Monoclinic In3GaAl4N6P2 from first principles

This crystal was modelled from Ga2Al2N3P (Cmm2; itself made from AlN by substitution) by replacing 75% of the Ga by In in an ordered pattern.

The geometry is from r2SCAN (VASP, 520 eV cutoff) under symmetry constraints. Single-point runs followed with the hybrid HSE06 (VASP). Values from PBEsol (VASP) follow a separate relaxation.

Computing times, on virtual CPUs of a shared Intel Xeon server
Method | k-points | One run
r2SCAN (VASP) | 5×5×5 | 4.1 min on 4 CPUs
PBEsol (VASP) | 5×5×5 | 4.1 min on 2 CPUs
HSE06 (VASP) | 3×3×3 | 5.4 min on 16 CPUs
One run is the wall time to compute the 16-atom cell from scratch, at fixed geometry with those k-points, plus any analysis of its bands, orbitals and charges, which differs between methods.

The formation energy's elemental references include orthorhombic P.

Band gap (eV): r2SCAN gives 0.09, HSE06 gives 0.45, PBEsol gives 0.04
Formation energy (eV/atom): r2SCAN gives −0.616, PBEsol gives −0.505
Volume per atom (Å³): r2SCAN gives 14.47, PBEsol gives 14.42

The r2SCAN gap is so narrow that the bands may be crossed or inverted.

At 0 K, the machine-learned potential PET-OMAD-S finds no imaginary vibration at the zone centre. Its r2SCAN energy of mixing from Ga2Al2N3P and In2Al2N3P in the Cmm2 structure is +16 meV/atom.

data_In3GaAl4N6P2
_symmetry_space_group_name_H-M 'Cm'
_symmetry_Int_Tables_number 8
_cell_length_a 11.863
_cell_length_b 6.996
_cell_length_c 6.769
_cell_angle_alpha 90
_cell_angle_beta 124.51
_cell_angle_gamma 90
loop_
_atom_site_label
_atom_site_fract_x
_atom_site_fract_y
_atom_site_fract_z
N1 0.3632 0.2645 0.6122
N2 0.3554 0.2508 0.1044
N3 0.65 0 0.1488
N4 0.143 0 0.6538
Al1 0.2608 0.2772 0.261
Al2 0.2596 0.2252 0.7612
P1 0.1365 0 0.1255
P2 0.6407 0 0.6374
In1 0.4884 0 0.7557
In2 0.9893 0 0.2587
In3 0.4866 0 0.2171
Ga1 0.9874 0 0.7251